Computed properties of Pd5In (P4/mmm)

This crystal was modelled from Au5In (P4/mmm) by replacing Au by Pd.

Method
The geometry is from r2SCAN (our DFT code, 500 eV cutoff) under symmetry constraints. Values from the hybrid HSE06 (our DFT code) follow a separate relaxation.

Computing times, on virtual CPUs of a shared AMD EPYC server
Method | k-points | One run
r2SCAN (our DFT code) | 10×10×4 | 43 s on 1 CPU
r2SCAN+SOC (our DFT code) | 10×10×4 | 87 s on 1 CPU
OFR2 (VASP) | 10×10×4 | not given
HSE06 (our DFT code) | 8×8×3 | 78 s on 2 CPUs
One run is the wall time to compute the 6-atom cell from scratch, at fixed geometry with those k-points, plus any analysis of its bands, orbitals and charges, which differs between methods.

A machine-learned potential finds that this structure, once disturbed, distorts and gains at least 20 meV per atom. The plasma energy is the unscreened one, from the bands' slopes on the Fermi surface, which was sampled on a fine grid of its own, and not on the k-mesh. It is not the plasmon's energy, which is shifted by transitions between bands. Among metals that have been measured, Drude fits to optical data mostly come within 10% of such values for simple and noble metals. They are up to about 40% lower for transition metals and their compounds, and lower still for strongly correlated ones. The mean over directions is a root mean square. The product ρλ of resistivity and mean free path follows from the Fermi surface alone, which was sampled on a fine grid of its own, and not on the k-mesh. It assumes one mean free path λ for all electrons, and gives neither ρ nor λ by itself. The smaller it is, the less resistivity a thin film's or wire's surfaces add. As a guide to real films it is rough: among metals that have been measured, fits to resistivity against thickness match it for some, and are larger for most, at times tenfold. The mean over directions is a harmonic one. HSE06 tends to make a metal's bands too wide and its moments too large, so a GGA is often nearer to measurement.

Structure
The crystal is tetragonal (P4/mmm). Its primitive cell in fractional coordinates:
a, b, c = 3.295, 3.295, 8.712 Å; α, β, γ = 90°, 90°, 90°
In 0.5 0.5 0.5
Pd 0 0 0
Pd 0 0 0.3307
Pd 0 0 0.6693
Pd 0.5 0.5 0.1603
Pd 0.5 0.5 0.8397

Properties
Formation energy (eV/atom): r2SCAN gives −0.242, HSE06 gives −0.335
Volume per atom (Å³): r2SCAN gives 15.77, HSE06 gives 15.82
Drude plasma energy (mean over directions), in eV: r2SCAN gives 5.21
Resistivity times mean free path, ρλ (mean over directions), in 10⁻¹⁶ Ω m²: r2SCAN gives 9.2

It has no band gap in r2SCAN, and the states at the Fermi level are mainly Pd d. It has none in HSE06 either.

Stability
At 0 K, PBEsol in our DFT code finds it unstable against strain, though HSE06 finds no imaginary vibration at the zone centre.